Crystal record: Pb2SnHfO6 (R3m)

This crystal was derived from Pb2ZrTiO6 (P4/mmm; itself made from PbZrO3 by substitution) by replacing Zr by Sn, then replacing Ti by Hf, then relaxing it anew from a structure of space group R3m.

Method
Structure relaxed by PBE in the program VASP. Also run on that structure: the hybrid PBE0@PBE (GPAW). Relaxed separately: the machine-learned potential SevenNet-l3i5.

Computing times, on virtual CPUs of a shared server
Method | k-points | One run
PBE (VASP) | 6×6×6 | not given
r2SCAN+rVV10 (VASP) | 6×6×6 | not given
PBE0@PBE (GPAW) | 3×3×3 | 2.4 min on 4 CPUs
SevenNet-l3i5 | n/a | under 1 s on 1 CPU
One run is the wall time to compute the 10-atom cell from scratch, at fixed geometry with those k-points, plus any analysis of its bands, orbitals and charges, which differs between methods.

A machine-learned potential finds that this structure, once disturbed, distorts and gains at least 5 meV per atom. The PBE0@PBE k-mesh misses a band edge, which was reached by a step of 0.69 eV along the PBE bands. Spin-orbit coupling is left out of the properties listed below, though the crystal holds Pb.

Structure
The crystal is trigonal (R3m). Its primitive cell in extended XYZ format, in Å:
10
Lattice="2.931 1.6922 4.8582 -2.931 1.6922 4.8582 0 -3.3845 4.8582" pbc="T T T"
O 1.522 -0.879 8.465
O -1.4 0.808 6.028
O 0 1.757 8.465
O 0 -1.617 6.028
O -1.522 -0.879 8.465
O 1.4 0.808 6.028
Hf 0 0 7.431
Sn 0 0 0.121
Pb 0 0 11.401
Pb 0 0 4.142

Properties
Property | Method and value
Band gap (eV) | PBE gives 2.99, PBE0@PBE gives 5.22
Formation energy (eV/atom) | PBE gives −1.999, SevenNet-l3i5 gives −1.984
Volume per atom (Å³) | PBE gives 14.46, SevenNet-l3i5 gives 14.48
Bulk modulus (GPa) | SevenNet-l3i5 gives 119
Harmonic-mean electron mass (m_e) | PBE gives 0.362

In PBE the valence edge is mainly O p.

Stability
At 0 K, SevenNet-l3i5 finds it unstable, with imaginary vibration at the zone centre (down to 90i cm⁻¹).